Relaxed structures: Pb2BrI3

One point defect at a time was put into Pb2BrI3: Br vacancy; Pb vacancy (next to 3 Br and 3 I); Br-on-Pb antisite (next to 3 Br and 3 I). The perfect cell has 24 atoms. Its lattice was held, and the atoms relaxed.

A neutral Br vacancy in Pb2BrI3 (P3m1), 24-atom cell, spin-polarized, relaxed in PBE+D3(BJ) (Quantum ESPRESSO):
{"group": "P3m1", "cell": {"a": 9.038, "c": 13.63}, "sites": [["Br", "3d", 0.5034, 0.0068, 0.3709], ["I", "1b", "1/3", "2/3", 0.1491], ["I", "1b", "1/3", "2/3", 0.6091], ["I", "1c", "2/3", "1/3", 0.8684], ["I", "3d", 0.1696, 0.3392, 0.867], ["I", "3d", 0.3252, 0.1626, 0.6278], ["I", "3d", 0.3265, 0.1633, 0.1483], ["Pb", "1a", 0, 0, 0.0033], ["Pb", "1c", "2/3", "1/3", 0.4887], ["Pb", "3d", 0.0004, 0.5002, 0.0096], ["Pb", "3d", 0.1557, 0.3113, 0.4804]]}

A neutral Pb vacancy (next to 3 Br and 3 I) in Pb2BrI3 (P3m1), 24-atom cell, spin-polarized, relaxed in PBE+D3(BJ) (Quantum ESPRESSO):
{"group": "P3m1", "cell": {"a": 9.038, "c": 13.63}, "sites": [["Br", "1c", "2/3", "1/3", 0.3709], ["Br", "3d", 0.1539, 0.3079, 0.3768], ["I", "1a", 0, 0, 0.1402], ["I", "1a", 0, 0, 0.6331], ["I", "1b", "1/3", "2/3", 0.8583], ["I", "3d", 0.0046, 0.5023, 0.1455], ["I", "3d", 0.0138, 0.5069, 0.6213], ["I", "3d", 0.3375, 0.1688, 0.8637], ["Pb", "1c", "2/3", "1/3", 0.0091], ["Pb", "3d", 0.1668, 0.3337, 0.0024], ["Pb", "3d", 0.3314, 0.1657, 0.4908]]}

A neutral Br-on-Pb antisite (next to 3 Br and 3 I) in Pb2BrI3 (P3m1), 24-atom cell, spin-polarized, relaxed in PBE+D3(BJ) (Quantum ESPRESSO):
24
Lattice="9.0385 0 0 -4.5192 7.8275 0 0 0 13.6303" pbc="T T T"
Pb -2.474 6.53 0.033
Pb 2.047 6.512 0.047
Pb -0.208 2.554 0.155
I 4.322 0.055 1.913
I 6.522 3.932 1.9
I 2.083 3.92 1.959
I 4.322 7.727 1.959
Br -0.299 2.48 4.769
Br 2.188 6.695 4.891
Br 4.471 2.999 4.992
Br -2.254 6.674 4.968
Pb -0.12 5.047 6.06
Pb 6.556 1.558 6.458
Pb 4.574 5.535 6.491
I -0.098 0.337 8.434
I 2.303 3.927 8.447
I -2.207 4.17 8.367
Br 4.211 1.09 8.572
I 1.097 6.566 8.777
I 1.996 1.318 11.744
I 4.318 5.264 11.712
I 6.606 1.322 11.783
I -0.237 5.087 11.851
Pb 4.3 2.631 13.6
